Computed properties of AlB3N2As2 (P-6m2)

The starting structure is that of BN (P-6m2), with 1/2 of the N replaced by As and 1/4 of the B replaced by Al in one ordered arrangement.

VASP relaxed the cell in rev-vdW-DF2, with PBE PAW potentials (B, N, Al, As), a 520 eV cutoff, Gaussian smearing of 0.1 eV.

Computing times, on virtual CPUs of a shared Intel Xeon server
Method | k-points | One run
rev-vdW-DF2 (VASP) | 13×13×4 | 1.7 min on 1 CPU
HSE06 (VASP) | 7×7×2 | 3.7 min on 12 CPUs
RPA@r2SCAN (VASP) | n/a | 35 min on 16 CPUs
One run is the wall time to compute the 8-atom cell from scratch, at fixed geometry with those k-points, plus any analysis of its bands, orbitals and charges, which differs between methods. The RPA's time for a cell covers about twenty starts of its program, on the primitive cell and several k-meshes, which count as one run.

A machine-learned potential finds that this structure, once disturbed, distorts and gains at least 1563 meV per atom.

data_AlB3N2As2
_symmetry_space_group_name_H-M 'P-6m2'
_symmetry_Int_Tables_number 187
_cell_length_a 3.505
_cell_length_b 3.505
_cell_length_c 11.257
_cell_angle_alpha 90
_cell_angle_beta 90
_cell_angle_gamma 120
loop_
_atom_site_label
_atom_site_fract_x
_atom_site_fract_y
_atom_site_fract_z
B1 0.6667 0.3333 0.2852
B2 0 0 0
N1 0 0 0.301
Al1 0 0 0.5
As1 0.3333 0.6667 0
As2 0.3333 0.6667 0.5

Al has 3 As at 2.02 and 2 N at 2.24 Å.

In rev-vdW-DF2 it is unstable against its elements. The RPA's numerical error is about 5 meV per atom in a crystal with a clear gap and 15 in one without, or at times three times that, so it doesn't resolve smaller differences. In RPA@r2SCAN (VASP), at the rev-vdW-DF2 geometry and so with some strain energy, this crystal's formation energy from the elements is 1.629 eV/atom.

Property | rev-vdW-DF2
Formation energy (eV/atom) | 1.554
Volume per atom (Å³) | 14.97

It has no band gap in rev-vdW-DF2. r2SCAN+rVV10 in the program VASP has no result, as it relaxes the parent to another structure. The hybrid M05 in the program VASP has no result, as it ends with partly filled bands, in which exact exchange at long range can trap a run.